Relaxed structures: Ta2MnFe

In Ta2MnFe, one Mn atom in 8 was replaced by Co or Cu. All runs used one cell of 32 atoms, in which the atoms and the lattice relaxed.

Co substituting for Mn in Ta2MnFe (P4/mmm), 1 in 8, spin-polarized, relaxed in r2SCAN:
{"group": "I4/mmm", "cell": {"a": 8.645, "c": 12.183}, "sites": [["Co", "2a", 0, 0, 0], ["Fe", "4d", 0, 0.5, 0.25], ["Fe", "4e", 0, 0, 0.2497], ["Fe", "8f", 0.25, 0.25, 0.25], ["Mn", "2b", 0, 0, 0.5], ["Mn", "4c", 0, 0.5, 0], ["Mn", "8h", 0.2495, 0.2495, 0], ["Ta", "16n", 0, 0.2496, 0.3757], ["Ta", "16n", 0, 0.2512, 0.1248]]}

Co substituting for Mn in Ta2MnFe (P4/mmm), 1 in 8, spin-polarized, relaxed in PBEsol:
{"group": "I4/mmm", "cell": {"a": 8.571, "c": 12.075}, "sites": [["Co", "2a", 0, 0, 0], ["Fe", "4d", 0, 0.5, 0.25], ["Fe", "4e", 0, 0, 0.2498], ["Fe", "8f", 0.25, 0.25, 0.25], ["Mn", "2b", 0, 0, 0.5], ["Mn", "4c", 0, 0.5, 0], ["Mn", "8h", 0.2495, 0.2495, 0], ["Ta", "16n", 0, 0.2497, 0.3754], ["Ta", "16n", 0, 0.2509, 0.1251]]}

Cu substituting for Mn in Ta2MnFe (P4/mmm), 1 in 8, spin-polarized, relaxed in r2SCAN:
{"group": "I4/mmm", "cell": {"a": 8.654, "c": 12.186}, "sites": [["Cu", "2a", 0, 0, 0], ["Fe", "4d", 0, 0.5, 0.25], ["Fe", "4e", 0, 0, 0.2488], ["Fe", "8f", 0.25, 0.25, 0.25], ["Mn", "2b", 0, 0, 0.5], ["Mn", "4c", 0, 0.5, 0], ["Mn", "8h", 0.2496, 0.2496, 0], ["Ta", "16n", 0, 0.2493, 0.3759], ["Ta", "16n", 0, 0.2523, 0.1251]]}

Cu substituting for Mn in Ta2MnFe (P4/mmm), 1 in 8, spin-polarized, relaxed in PBEsol:
{"group": "I4/mmm", "cell": {"a": 8.583, "c": 12.077}, "sites": [["Cu", "2a", 0, 0, 0], ["Fe", "4d", 0, 0.5, 0.25], ["Fe", "4e", 0, 0, 0.2493], ["Fe", "8f", 0.25, 0.25, 0.25], ["Mn", "2b", 0, 0, 0.5], ["Mn", "4c", 0, 0.5, 0], ["Mn", "8h", 0.2497, 0.2497, 0], ["Ta", "16n", 0, 0.2492, 0.3756], ["Ta", "16n", 0, 0.252, 0.1255]]}
